Relaxed structures: ZrPtGa

A uniaxial stress strained ZrPtGa along [11-20]. Positive strain is tensile. The atoms and the rest of the lattice relaxed, so that the only stress is the imposed one.

ZrPtGa (P63/mmc), relaxed in r2SCAN (our DFT code):
{"group": "P6_3/mmc", "cell": {"a": 4.451, "c": 6.004}, "sites": [["Ga", "2d", "1/3", "2/3", 0.75], ["Pt", "2c", "1/3", "2/3", 0.25], ["Zr", "2a", 0, 0, 0]]}

ZrPtGa (P63/mmc), relaxed in PBEsol (our DFT code):
{"group": "P6_3/mmc", "cell": {"a": 4.438, "c": 5.902}, "sites": [["Ga", "2d", "1/3", "2/3", 0.75], ["Pt", "2c", "1/3", "2/3", 0.25], ["Zr", "2a", 0, 0, 0]]}

ZrPtGa (P63/mmc), relaxed in LDA (VASP):
{"group": "P6_3/mmc", "cell": {"a": 4.415, "c": 5.842}, "sites": [["Ga", "2d", "1/3", "2/3", 0.75], ["Pt", "2c", "1/3", "2/3", 0.25], ["Zr", "2a", 0, 0, 0]]}

ZrPtGa (P63/mmc), relaxed in SOGGA (VASP):
{"group": "P6_3/mmc", "cell": {"a": 4.428, "c": 5.875}, "sites": [["Ga", "2d", "1/3", "2/3", 0.75], ["Pt", "2c", "1/3", "2/3", 0.25], ["Zr", "2a", 0, 0, 0]]}

ZrPtGa (P63/mmc), relaxed in r2SCAN+SOC (our DFT code):
{"group": "P6_3/mmc", "cell": {"a": 4.442, "c": 6.023}, "sites": [["Ga", "2d", "1/3", "2/3", 0.75], ["Pt", "2c", "1/3", "2/3", 0.25], ["Zr", "2a", 0, 0, 0]]}

ZrPtGa (P63/mmc), relaxed in HSE06 (our DFT code):
{"group": "P6_3/mmc", "cell": {"a": 4.446, "c": 6.01}, "sites": [["Ga", "2d", "1/3", "2/3", 0.75], ["Pt", "2c", "1/3", "2/3", 0.25], ["Zr", "2a", 0, 0, 0]]}

ZrPtGa (P63/mmc), relaxed in rev-vdW-DF2 (CP2K):
{"group": "P6_3/mmc", "cell": {"a": 4.487, "c": 5.956}, "sites": [["Ga", "2d", "1/3", "2/3", 0.75], ["Pt", "2c", "1/3", "2/3", 0.25], ["Zr", "2a", 0, 0, 0]]}

ZrPtGa (P63/mmc), -0.75% uniaxial strain along [11-20], relaxed in r2SCAN (our DFT code):
{"group": "Cmcm", "cell": {"a": 4.418, "b": 7.725, "c": 6.025}, "sites": [["Ga", "4c", 0, 0.3333, 0.75], ["Pt", "4c", 0, 0.3339, 0.25], ["Zr", "4a", 0, 0, 0]]}

ZrPtGa (P63/mmc), -0.75% uniaxial strain along [11-20], relaxed in PBEsol (our DFT code):
{"group": "Cmcm", "cell": {"a": 4.405, "b": 7.701, "c": 5.924}, "sites": [["Ga", "4c", 0, 0.3333, 0.75], ["Pt", "4c", 0, 0.3338, 0.25], ["Zr", "4a", 0, 0, 0]]}

ZrPtGa (P63/mmc), -0.75% uniaxial strain along [11-20], relaxed in LDA (VASP):
{"group": "Cmcm", "cell": {"a": 4.382, "b": 7.658, "c": 5.87}, "sites": [["Ga", "4c", 0, 0.3333, 0.75], ["Pt", "4c", 0, 0.3337, 0.25], ["Zr", "4a", 0, 0, 0]]}

ZrPtGa (P63/mmc), -0.75% uniaxial strain along [11-20], relaxed in r2SCAN+SOC (our DFT code):
{"group": "Cmcm", "cell": {"a": 4.408, "b": 7.708, "c": 6.046}, "sites": [["Ga", "4c", 0, 0.3332, 0.75], ["Pt", "4c", 0, 0.334, 0.25], ["Zr", "4a", 0, 0, 0]]}

ZrPtGa (P63/mmc), -0.75% uniaxial strain along [11-20], relaxed in HSE06 (our DFT code):
{"group": "Cmcm", "cell": {"a": 4.413, "b": 7.718, "c": 6.028}, "sites": [["Ga", "4c", 0, 0.3332, 0.75], ["Pt", "4c", 0, 0.334, 0.25], ["Zr", "4a", 0, 0, 0]]}

ZrPtGa (P63/mmc), +0.75% uniaxial strain along [11-20], relaxed in r2SCAN (our DFT code):
{"group": "Cmcm", "cell": {"a": 4.485, "b": 7.695, "c": 5.984}, "sites": [["Ga", "4c", 0, 0.3334, 0.25], ["Pt", "4c", 0, 0.3329, 0.75], ["Zr", "4a", 0, 0, 0]]}

ZrPtGa (P63/mmc), +0.75% uniaxial strain along [11-20], relaxed in PBEsol (our DFT code):
{"group": "Cmcm", "cell": {"a": 4.471, "b": 7.675, "c": 5.878}, "sites": [["Ga", "4c", 0, 0.3334, 0.25], ["Pt", "4c", 0, 0.3329, 0.75], ["Zr", "4a", 0, 0, 0]]}

ZrPtGa (P63/mmc), +0.75% uniaxial strain along [11-20], relaxed in LDA (VASP):
{"group": "Cmcm", "cell": {"a": 4.448, "b": 7.639, "c": 5.813}, "sites": [["Ga", "4c", 0, 0.3333, 0.25], ["Pt", "4c", 0, 0.333, 0.75], ["Zr", "4a", 0, 0, 0]]}

ZrPtGa (P63/mmc), +0.75% uniaxial strain along [11-20], relaxed in r2SCAN+SOC (our DFT code):
{"group": "Cmcm", "cell": {"a": 4.475, "b": 7.679, "c": 6.003}, "sites": [["Ga", "4c", 0, 0.3335, 0.25], ["Pt", "4c", 0, 0.3328, 0.75], ["Zr", "4a", 0, 0, 0]]}

ZrPtGa (P63/mmc), +0.75% uniaxial strain along [11-20], relaxed in HSE06 (our DFT code):
{"group": "Cmcm", "cell": {"a": 4.48, "b": 7.688, "c": 5.988}, "sites": [["Ga", "4c", 0, 0.3335, 0.25], ["Pt", "4c", 0, 0.3327, 0.75], ["Zr", "4a", 0, 0, 0]]}

ZrPtGa (P63/mmc), +1.5% uniaxial strain along [11-20], relaxed in r2SCAN (our DFT code):
{"group": "Cmcm", "cell": {"a": 4.518, "b": 7.682, "c": 5.964}, "sites": [["Ga", "4c", 0, 0.3335, 0.25], ["Pt", "4c", 0, 0.3324, 0.75], ["Zr", "4a", 0, 0, 0]]}

ZrPtGa (P63/mmc), +1.5% uniaxial strain along [11-20], relaxed in PBEsol (our DFT code):
{"group": "Cmcm", "cell": {"a": 4.504, "b": 7.665, "c": 5.853}, "sites": [["Ga", "4c", 0, 0.3334, 0.25], ["Pt", "4c", 0, 0.3326, 0.75], ["Zr", "4a", 0, 0, 0]]}

ZrPtGa (P63/mmc), +1.5% uniaxial strain along [11-20], relaxed in SOGGA (VASP):
{"group": "Cmcm", "cell": {"a": 4.494, "b": 7.648, "c": 5.827}, "sites": [["Ga", "4c", 0, 0.3334, 0.25], ["Pt", "4c", 0, 0.3326, 0.75], ["Zr", "4a", 0, 0, 0]]}

ZrPtGa (P63/mmc), +1.5% uniaxial strain along [11-20], relaxed in r2SCAN+SOC (our DFT code):
{"group": "Cmcm", "cell": {"a": 4.508, "b": 7.665, "c": 5.982}, "sites": [["Ga", "4c", 0, 0.3336, 0.25], ["Pt", "4c", 0, 0.3323, 0.75], ["Zr", "4a", 0, 0, 0]]}

ZrPtGa (P63/mmc), +1.5% uniaxial strain along [11-20], relaxed in HSE06 (our DFT code):
{"group": "Cmcm", "cell": {"a": 4.513, "b": 7.678, "c": 5.963}, "sites": [["Ga", "4c", 0, 0.3336, 0.25], ["Pt", "4c", 0, 0.3322, 0.75], ["Zr", "4a", 0, 0, 0]]}

ZrPtGa (P63/mmc), +1.5% uniaxial strain along [11-20], relaxed in rev-vdW-DF2 (CP2K):
{"group": "Cmcm", "cell": {"a": 4.554, "b": 7.746, "c": 5.912}, "sites": [["Ga", "4c", 0, 0.3333, 0.25], ["Pt", "4c", 0, 0.3327, 0.75], ["Zr", "4a", 0, 0, 0]]}

ZrPtGa (P63/mmc), +1.5% uniaxial strain along [11-20], other dimensions held, relaxed in r2SCAN (our DFT code):
{"group": "Cmcm", "cell": {"a": 4.518, "b": 7.71, "c": 6.004}, "sites": [["Ga", "4c", 0, 0.3335, 0.25], ["Pt", "4c", 0, 0.3325, 0.75], ["Zr", "4a", 0, 0, 0]]}

ZrPtGa (P63/mmc), +1.5% uniaxial strain along [11-20], other dimensions held, relaxed in PBEsol (our DFT code):
{"group": "Cmcm", "cell": {"a": 4.504, "b": 7.687, "c": 5.902}, "sites": [["Ga", "4c", 0, 0.3334, 0.25], ["Pt", "4c", 0, 0.3326, 0.75], ["Zr", "4a", 0, 0, 0]]}

ZrPtGa (P63/mmc), +1.5% uniaxial strain along [11-20], other dimensions held, relaxed in LDA (VASP):
{"group": "Cmcm", "cell": {"a": 4.481, "b": 7.647, "c": 5.842}, "sites": [["Ga", "4c", 0, 0.3334, 0.25], ["Pt", "4c", 0, 0.3327, 0.75], ["Zr", "4a", 0, 0, 0]]}

ZrPtGa (P63/mmc), +1.5% uniaxial strain along [11-20], other dimensions held, relaxed in r2SCAN+SOC (our DFT code):
{"group": "Cmcm", "cell": {"a": 4.508, "b": 7.693, "c": 6.023}, "sites": [["Ga", "4c", 0, 0.3336, 0.25], ["Pt", "4c", 0, 0.3324, 0.75], ["Zr", "4a", 0, 0, 0]]}

ZrPtGa (P63/mmc), +1.5% uniaxial strain along [11-20], other dimensions held, relaxed in HSE06 (our DFT code):
{"group": "Cmcm", "cell": {"a": 4.513, "b": 7.701, "c": 6.01}, "sites": [["Ga", "4c", 0, 0.3336, 0.25], ["Pt", "4c", 0, 0.3323, 0.75], ["Zr", "4a", 0, 0, 0]]}
